Relaxed structures: TiO2

Shear strain was applied to TiO2 between [110] and [001]. The strain is the decrease of the right angle between them, in hundredths of a radian. Only the atoms relaxed in the strained cells.

TiO2 (I41/amd), +1.5% shear strain between [110] and [001], relaxed in PBEsol (VASP):
{"group": "C2/c", "cell": {"a": 5.336, "b": 5.336, "c": 5.441, "beta": 118.5}, "sites": [["O", "8f", 0.2086, 0.1219, 0.1649], ["Ti", "4e", 0, 0.1283, 0.75]]}

TiO2 (I41/amd), +3% shear strain between [110] and [001], relaxed in PBEsol (VASP):
{"group": "C2/c", "cell": {"a": 5.337, "b": 5.336, "c": 5.407, "beta": 117.84}, "sites": [["O", "8f", 0.2095, 0.1192, 0.1646], ["Ti", "4e", 0, 0.1317, 0.75]]}

TiO2 (I41/amd), +4.5% shear strain between [110] and [001], relaxed in PBEsol (VASP):
{"group": "C2/c", "cell": {"a": 5.337, "b": 5.336, "c": 5.372, "beta": 117.18}, "sites": [["O", "8f", 0.2103, 0.1163, 0.1642], ["Ti", "4e", 0, 0.135, 0.75]]}
